Relaxed structures: BaPdO3

Films of BaPdO3 with (10-10) faces were cut to different thicknesses. Each has the bulk's composition, and bare surfaces. Indices refer to the conventional cell of the ordered crystal (P63mc). The in-plane lattice was held at the bulk's, and all atoms relaxed.

BaPdO3 (P63mc), relaxed in r2SCAN+D3(BJ):
{"group": "P6_3mc", "cell": {"a": 5.685, "c": 5.302}, "sites": [["Ba", "2b", "1/3", "2/3", 0.9933], ["O", "6c", 0.1536, 0.3071, 0.4015], ["Pd", "2a", 0, 0, 0.1532]]}

The (10-10) surface of BaPdO3 (P63mc), 4.9 Å film, relaxed in HSE06:
10
Lattice="5.7358 0 0 0 5.3082 0 0 0 16.2646" pbc="T T F"
O 2.868 3.142 6.633
Ba 0 2.617 6.689
O 1.521 0.566 7.465
O 4.215 0.566 7.465
Pd 2.868 4.516 8.098
Pd 2.868 1.862 8.167
O 1.521 3.22 8.8
O 4.215 3.22 8.8
O 2.868 0.488 9.631
Ba 0 5.271 9.575

The (10-10) surface of BaPdO3 (P63mc), 4.9 Å film, relaxed in PBEsol:
10
Lattice="5.6545 0 0 0 5.3471 0 0 0 16.2646" pbc="T T F"
O 2.827 3.168 6.625
Ba 0 2.627 6.703
O 1.478 0.572 7.453
O 4.176 0.572 7.453
Pd 2.827 4.552 8.094
Pd 2.827 1.878 8.171
O 1.478 3.245 8.812
O 4.176 3.245 8.812
O 2.827 0.494 9.639
Ba 0 5.3 9.562

The (10-10) surface of BaPdO3 (P63mc), 4.9 Å film, relaxed in r2SCAN:
10
Lattice="5.7204 0 0 0 5.3267 0 0 0 16.2646" pbc="T T F"
O 2.86 3.148 6.615
Ba 0 2.667 6.678
O 1.498 0.555 7.446
O 4.222 0.555 7.446
Pd 2.86 4.522 8.099
Pd 2.86 1.858 8.166
O 1.498 3.218 8.819
O 4.222 3.218 8.819
Ba 0 0.004 9.587
O 2.86 0.485 9.65

The (10-10) surface of BaPdO3 (P63mc), 4.9 Å film, relaxed in r2SCAN+D3(BJ):
10
Lattice="5.6841 0 0 0 5.303 0 0 0 16.2646" pbc="T T F"
O 2.842 3.131 6.612
Ba 0 2.677 6.67
O 1.481 0.546 7.44
O 4.203 0.546 7.44
Pd 2.842 4.496 8.1
Pd 2.842 1.845 8.164
O 1.481 3.197 8.824
O 4.203 3.197 8.824
Ba 0 0.025 9.595
O 2.842 0.48 9.652

The (10-10) surface of BaPdO3 (P63mc), 9.8 Å film, relaxed in HSE06:
20
Lattice="5.7358 0 0 0 5.3082 0 0 0 21.1616" pbc="T T F"
O 2.868 3.166 6.586
Ba 0 2.619 6.715
O 1.542 0.558 7.384
O 4.194 0.558 7.384
Pd 2.868 4.521 8.043
Pd 2.868 1.856 8.076
O 1.561 3.208 8.799
O 4.175 3.208 8.799
O 2.868 0.523 9.578
Ba 0 5.251 9.811
Ba 2.868 2.597 11.35
O 0 3.177 11.583
O 1.307 0.554 12.362
O 4.429 0.554 12.362
Pd 0 1.867 13.119
Pd 0 4.51 13.085
O 1.326 3.212 13.778
O 4.41 3.212 13.778
Ba 2.868 5.273 14.447
O 0 0.512 14.575

The (10-10) surface of BaPdO3 (P63mc), 9.8 Å film, relaxed in PBEsol:
20
Lattice="5.6545 0 0 0 5.3471 0 0 0 21.1616" pbc="T T F"
O 2.827 3.189 6.61
Ba 0 2.628 6.759
O 1.496 0.563 7.412
O 4.159 0.563 7.412
Pd 2.827 1.872 8.113
Pd 2.827 4.556 8.075
O 1.516 3.232 8.843
O 4.138 3.232 8.843
O 2.827 0.528 9.619
Ba 0 5.291 9.818
Ba 2.827 2.617 11.344
O 0 3.201 11.542
O 1.311 0.559 12.319
O 4.344 0.559 12.319
Pd 0 4.546 13.049
Pd 0 1.882 13.087
O 1.331 3.237 13.749
O 4.323 3.237 13.749
Ba 2.827 5.302 14.402
O 0 0.515 14.551

The (10-10) surface of BaPdO3 (P63mc), 9.8 Å film, relaxed in r2SCAN:
20
Lattice="5.7204 0 0 0 5.3267 0 0 0 21.1616" pbc="T T F"
O 2.86 3.166 6.572
Ba 0 2.675 6.707
O 1.516 0.545 7.377
O 4.204 0.545 7.377
Pd 2.86 4.525 8.049
Pd 2.86 1.85 8.081
O 1.537 3.205 8.821
O 4.183 3.205 8.821
O 2.86 0.513 9.604
Ba 0 5.326 9.812
Ba 2.86 2.663 11.35
O 0 3.177 11.557
O 1.323 0.542 12.341
O 4.397 0.542 12.341
Pd 0 1.862 13.113
Pd 0 4.513 13.08
O 1.344 3.209 13.785
O 4.376 3.209 13.785
Ba 2.86 0.012 14.454
O 0 0.503 14.59

The (10-10) surface of BaPdO3 (P63mc), 9.8 Å film, relaxed in r2SCAN+D3(BJ):
20
Lattice="5.6841 0 0 0 5.303 0 0 0 21.1616" pbc="T T F"
O 2.842 3.147 6.577
Ba 0 2.687 6.707
O 1.498 0.536 7.381
O 4.186 0.536 7.381
Pd 2.842 1.836 8.09
Pd 2.842 4.499 8.058
O 1.519 3.184 8.833
O 4.165 3.184 8.833
O 2.842 0.505 9.614
Ba 0 0.026 9.814
Ba 2.842 2.677 11.347
O 0 3.157 11.547
O 1.323 0.532 12.329
O 4.361 0.532 12.329
Pd 0 1.848 13.103
Pd 0 4.487 13.072
O 1.344 3.187 13.781
O 4.34 3.187 13.781
Ba 2.842 0.035 14.454
O 0 0.496 14.584

The (10-10) surface of BaPdO3 (P63mc), 14.7 Å film, relaxed in HSE06:
30
Lattice="5.7358 0 0 0 5.3082 0 0 0 26.0586" pbc="T T F"
O 2.868 3.179 6.549
Ba 0 2.631 6.675
O 1.542 0.57 7.345
O 4.194 0.57 7.345
Pd 2.868 1.868 8.04
Pd 2.868 4.533 8.007
O 1.562 3.219 8.764
O 4.174 3.219 8.764
O 2.868 0.539 9.54
Ba 0 5.262 9.749
Ba 2.868 2.575 11.352
O 0 3.172 11.538
O 1.291 0.525 12.29
O 4.445 0.525 12.29
Pd 0 1.838 13.031
Pd 0 4.492 13.028
O 1.291 3.179 13.769
O 4.445 3.179 13.769
O 0 0.517 14.52
Ba 2.868 5.229 14.707
Ba 0 2.607 16.31
O 2.868 3.193 16.519
O 1.562 0.565 17.295
O 4.174 0.565 17.295
Pd 2.868 4.522 18.019
Pd 2.868 1.879 18.052
O 1.542 3.224 18.713
O 4.194 3.224 18.713
Ba 0 5.285 19.383
O 2.868 0.525 19.51

The (10-10) surface of BaPdO3 (P63mc), 14.7 Å film, relaxed in PBEsol:
30
Lattice="5.6545 0 0 0 5.3471 0 0 0 26.0586" pbc="T T F"
O 2.827 3.199 6.611
Ba 0 2.638 6.757
O 1.497 0.572 7.41
O 4.158 0.572 7.41
Pd 2.827 1.881 8.113
Pd 2.827 4.564 8.076
O 1.517 3.239 8.845
O 4.137 3.239 8.845
O 2.827 0.539 9.617
Ba 0 5.299 9.794
Ba 2.827 2.601 11.377
O 0 3.201 11.53
O 1.299 0.534 12.287
O 4.356 0.534 12.287
Pd 0 1.859 13.031
Pd 0 4.532 13.028
O 1.299 3.208 13.771
O 4.356 3.208 13.771
O 0 0.527 14.529
Ba 2.827 5.275 14.681
Ba 0 2.626 16.265
O 2.827 3.213 16.442
O 1.517 0.565 17.213
O 4.137 0.565 17.213
Pd 2.827 4.555 17.946
Pd 2.827 1.891 17.983
O 1.497 3.246 18.649
O 4.158 3.246 18.649
Ba 0 5.311 19.301
O 2.827 0.525 19.448

The (10-10) surface of BaPdO3 (P63mc), 14.7 Å film, relaxed in r2SCAN:
30
Lattice="5.7204 0 0 0 5.3267 0 0 0 26.0586" pbc="T T F"
O 2.86 3.175 6.543
Ba 0 2.684 6.676
O 1.517 0.553 7.345
O 4.204 0.553 7.345
Pd 2.86 4.533 8.021
Pd 2.86 1.858 8.053
O 1.538 3.211 8.795
O 4.182 3.211 8.795
O 2.86 0.524 9.573
Ba 0 0.007 9.758
Ba 2.86 2.652 11.356
O 0 3.175 11.516
O 1.311 0.519 12.281
O 4.41 0.519 12.281
Pd 0 1.838 13.03
Pd 0 4.502 13.028
O 1.311 3.182 13.778
O 4.41 3.182 13.778
O 0 0.512 14.542
Ba 2.86 5.315 14.703
Ba 0 2.671 16.301
O 2.86 3.188 16.485
O 1.538 0.548 17.263
O 4.182 0.548 17.263
Pd 2.86 1.869 18.037
Pd 2.86 4.522 18.006
O 1.517 3.216 18.713
O 4.204 3.216 18.713
Ba 0 0.021 19.382
O 2.86 0.512 19.516

The (10-10) surface of BaPdO3 (P63mc), 14.7 Å film, relaxed in r2SCAN+D3(BJ):
30
Lattice="5.6841 0 0 0 5.303 0 0 0 26.0586" pbc="T T F"
O 2.842 3.16 6.563
Ba 0 2.697 6.691
O 1.499 0.547 7.364
O 4.185 0.547 7.364
Pd 2.842 4.51 8.045
Pd 2.842 1.847 8.075
O 1.52 3.194 8.821
O 4.164 3.194 8.821
O 2.842 0.52 9.597
Ba 0 0.033 9.775
Ba 2.842 2.667 11.366
O 0 3.148 11.514
O 1.312 0.502 12.28
O 4.372 0.502 12.28
Pd 0 1.817 13.03
Pd 0 4.469 13.028
O 1.312 3.154 13.778
O 4.372 3.154 13.778
O 0 0.496 14.544
Ba 2.842 0.016 14.693
Ba 0 2.685 16.283
O 2.842 3.171 16.462
O 1.52 0.542 17.238
O 4.164 0.542 17.238
Pd 2.842 1.859 18.014
Pd 2.842 4.499 17.983
O 1.499 3.198 18.695
O 4.185 3.198 18.695
Ba 0 0.045 19.367
O 2.842 0.508 19.496

The (10-10) surface of BaPdO3 (P63mc), 19.6 Å film, relaxed in HSE06:
40
Lattice="5.7358 0 0 0 5.3082 0 0 0 30.9555" pbc="T T F"
O 2.868 3.18 6.515
Ba 0 2.632 6.641
O 1.542 0.57 7.311
O 4.194 0.57 7.311
Pd 2.868 1.869 8.005
Pd 2.868 4.533 7.972
O 1.562 3.219 8.729
O 4.174 3.219 8.729
O 2.868 0.539 9.505
Ba 0 5.264 9.716
Ba 2.868 2.581 11.313
O 0 3.185 11.504
O 1.29 0.536 12.254
O 4.445 0.536 12.254
Pd 0 1.85 12.997
Pd 0 4.503 12.995
O 1.289 3.189 13.738
O 4.446 3.189 13.738
O 0 0.532 14.484
Ba 2.868 5.24 14.645
Ba 0 2.586 16.311
O 2.868 3.186 16.472
O 1.579 0.535 17.218
O 4.157 0.535 17.218
Pd 2.868 1.849 17.96
Pd 2.868 4.504 17.959
O 1.577 3.19 18.702
O 4.158 3.19 18.702
O 2.868 0.531 19.451
Ba 0 5.235 19.643
Ba 2.868 2.61 21.24
O 0 3.193 21.451
O 1.306 0.565 22.226
O 4.43 0.565 22.226
Pd 0 1.879 22.983
Pd 0 4.523 22.951
O 1.326 3.224 23.645
O 4.41 3.224 23.645
Ba 2.868 5.286 24.315
O 0 0.526 24.441

The (10-10) surface of BaPdO3 (P63mc), 19.6 Å film, relaxed in PBEsol:
40
Lattice="5.6545 0 0 0 5.3471 0 0 0 30.9555" pbc="T T F"
O 2.827 3.201 6.611
Ba 0 2.64 6.758
O 1.497 0.574 7.41
O 4.158 0.574 7.41
Pd 2.827 1.883 8.113
Pd 2.827 4.566 8.076
O 1.518 3.241 8.846
O 4.137 3.241 8.846
O 2.827 0.542 9.617
Ba 0 5.302 9.797
Ba 2.827 2.606 11.376
O 0 3.209 11.531
O 1.298 0.54 12.286
O 4.356 0.54 12.286
Pd 0 1.866 13.032
Pd 0 4.538 13.031
O 1.297 3.212 13.777
O 4.357 3.212 13.777
O 0 0.537 14.528
Ba 2.827 5.284 14.658
Ba 0 2.61 16.297
O 2.827 3.21 16.428
O 1.53 0.539 17.179
O 4.125 0.539 17.179
Pd 2.827 1.865 17.925
Pd 2.827 4.539 17.923
O 1.529 3.214 18.67
O 4.126 3.214 18.67
O 2.827 0.535 19.424
Ba 0 5.28 19.58
Ba 2.827 2.629 21.159
O 0 3.215 21.339
O 1.31 0.567 22.11
O 4.345 0.567 22.11
Pd 0 4.557 22.843
Pd 0 1.893 22.88
O 1.331 3.248 23.546
O 4.324 3.248 23.546
Ba 2.827 5.313 24.198
O 0 0.527 24.345

The (10-10) surface of BaPdO3 (P63mc), 19.6 Å film, relaxed in r2SCAN:
40
Lattice="5.7204 0 0 0 5.3267 0 0 0 30.9555" pbc="T T F"
O 2.86 3.18 6.517
Ba 0 2.686 6.651
O 1.517 0.557 7.319
O 4.204 0.557 7.319
Pd 2.86 1.863 8.026
Pd 2.86 4.537 7.995
O 1.538 3.216 8.769
O 4.182 3.216 8.769
O 2.86 0.529 9.546
Ba 0 0.01 9.733
Ba 2.86 2.655 11.327
O 0 3.181 11.49
O 1.31 0.522 12.252
O 4.41 0.522 12.252
Pd 0 1.843 13.005
Pd 0 4.505 13.004
O 1.309 3.184 13.756
O 4.411 3.184 13.756
O 0 0.519 14.514
Ba 2.86 5.321 14.649
Ba 0 2.657 16.306
O 2.86 3.182 16.442
O 1.551 0.521 17.2
O 4.169 0.521 17.2
Pd 2.86 1.842 17.952
Pd 2.86 4.506 17.951
O 1.55 3.185 18.703
O 4.17 3.185 18.703
O 2.86 0.517 19.465
Ba 0 5.318 19.628
Ba 2.86 2.673 21.222
O 0 3.192 21.409
O 1.322 0.552 22.187
O 4.399 0.552 22.187
Pd 0 4.526 22.929
Pd 0 1.874 22.961
O 1.343 3.221 23.637
O 4.377 3.221 23.637
Ba 2.86 0.023 24.305
O 0 0.516 24.439

The (10-10) surface of BaPdO3 (P63mc), 19.6 Å film, relaxed in r2SCAN+D3(BJ):
40
Lattice="5.6841 0 0 0 5.303 0 0 0 30.9555" pbc="T T F"
O 2.842 3.167 6.55
Ba 0 2.704 6.679
O 1.499 0.554 7.35
O 4.185 0.554 7.35
Pd 2.842 4.517 8.031
Pd 2.842 1.854 8.062
O 1.521 3.201 8.808
O 4.163 3.201 8.808
O 2.842 0.527 9.584
Ba 0 0.039 9.763
Ba 2.842 2.672 11.35
O 0 3.152 11.502
O 1.312 0.506 12.265
O 4.372 0.506 12.265
Pd 0 1.821 13.018
Pd 0 4.472 13.017
O 1.31 3.156 13.769
O 4.374 3.156 13.769
O 0 0.502 14.529
Ba 2.842 0.019 14.654
Ba 0 2.67 16.302
O 2.842 3.154 16.427
O 1.532 0.504 17.186
O 4.152 0.504 17.186
Pd 2.842 1.82 17.939
Pd 2.842 4.472 17.938
O 1.53 3.157 18.691
O 4.154 3.157 18.691
O 2.842 0.501 19.454
Ba 0 0.021 19.606
Ba 2.842 2.69 21.193
O 0 3.179 21.372
O 1.321 0.549 22.147
O 4.363 0.549 22.147
Pd 0 1.866 22.924
Pd 0 4.506 22.893
O 1.343 3.206 23.605
O 4.341 3.206 23.605
Ba 2.842 0.052 24.277
O 0 0.516 24.406
